Relaxed structures: TaNb

In TaNb, every Ta atom was replaced by Ti or Mo. Each began in the structure of TaNb, and the atoms and the lattice relaxed within its symmetry.

TaNb (Fd-3m), relaxed in LDA (ABINIT):
{"group": "Fd-3m", "origin": 2, "cell": {"a": 6.495}, "sites": [["Nb", "8b", 0.125, 0.125, 0.625], ["Ta", "8a", 0.125, 0.125, 0.125]]}

TaNb (Fd-3m), relaxed in TM (VASP):
{"group": "Fd-3m", "origin": 2, "cell": {"a": 6.587}, "sites": [["Nb", "8b", 0.125, 0.125, 0.625], ["Ta", "8a", 0.125, 0.125, 0.125]]}

TaNb (Fd-3m), relaxed in LAK (VASP):
{"group": "Fd-3m", "origin": 2, "cell": {"a": 6.739}, "sites": [["Nb", "8b", 0.125, 0.125, 0.625], ["Ta", "8a", 0.125, 0.125, 0.125]]}

TiNb (Fd-3m), relaxed in r2SCAN (VASP):
{"group": "Fd-3m", "origin": 2, "cell": {"a": 6.546}, "sites": [["Nb", "8b", 0.125, 0.125, 0.625], ["Ti", "8a", 0.125, 0.125, 0.125]]}

TiNb (Fd-3m), relaxed in LDA (ABINIT):
{"group": "Fd-3m", "origin": 2, "cell": {"a": 6.416}, "sites": [["Nb", "8b", 0.125, 0.125, 0.625], ["Ti", "8a", 0.125, 0.125, 0.125]]}

TiNb (Fd-3m), relaxed in TM (VASP):
{"group": "Fd-3m", "origin": 2, "cell": {"a": 6.527}, "sites": [["Nb", "8b", 0.125, 0.125, 0.625], ["Ti", "8a", 0.125, 0.125, 0.125]]}

TiNb (Fd-3m), relaxed in LAK (VASP):
{"group": "Fd-3m", "origin": 2, "cell": {"a": 6.675}, "sites": [["Nb", "8b", 0.125, 0.125, 0.625], ["Ti", "8a", 0.125, 0.125, 0.125]]}

MoNb (Fd-3m), relaxed in LDA (ABINIT):
{"group": "Fd-3m", "origin": 2, "cell": {"a": 6.345}, "sites": [["Mo", "8a", 0.125, 0.125, 0.125], ["Nb", "8b", 0.125, 0.125, 0.625]]}

MoNb (Fd-3m), relaxed in TM (VASP):
{"group": "Fd-3m", "origin": 2, "cell": {"a": 6.418}, "sites": [["Mo", "8a", 0.125, 0.125, 0.125], ["Nb", "8b", 0.125, 0.125, 0.625]]}

MoNb (Fd-3m), relaxed in LAK (VASP):
{"group": "Fd-3m", "origin": 2, "cell": {"a": 6.552}, "sites": [["Mo", "8a", 0.125, 0.125, 0.125], ["Nb", "8b", 0.125, 0.125, 0.625]]}

MoNb (Fd-3m), held on the lattice of TaNb, relaxed in r2SCAN (VASP):
{"group": "Fd-3m", "origin": 2, "cell": {"a": 6.607}, "sites": [["Mo", "8a", 0.125, 0.125, 0.125], ["Nb", "8b", 0.125, 0.125, 0.625]]}

MoNb (Fd-3m), held on the lattice of TaNb, relaxed in PBEsol (VASP):
{"group": "Fd-3m", "origin": 2, "cell": {"a": 6.553}, "sites": [["Mo", "8a", 0.125, 0.125, 0.125], ["Nb", "8b", 0.125, 0.125, 0.625]]}

MoNb (Fd-3m), held on the lattice of TaNb, relaxed in LDA (ABINIT):
{"group": "Fd-3m", "origin": 2, "cell": {"a": 6.495}, "sites": [["Mo", "8a", 0.125, 0.125, 0.125], ["Nb", "8b", 0.125, 0.125, 0.625]]}

MoNb (Fd-3m), held on the lattice of TaNb, relaxed in TM (VASP):
{"group": "Fd-3m", "origin": 2, "cell": {"a": 6.587}, "sites": [["Mo", "8a", 0.125, 0.125, 0.125], ["Nb", "8b", 0.125, 0.125, 0.625]]}

MoNb (Fd-3m), held on the lattice of TaNb, relaxed in LAK (VASP):
{"group": "Fd-3m", "origin": 2, "cell": {"a": 6.739}, "sites": [["Mo", "8a", 0.125, 0.125, 0.125], ["Nb", "8b", 0.125, 0.125, 0.625]]}
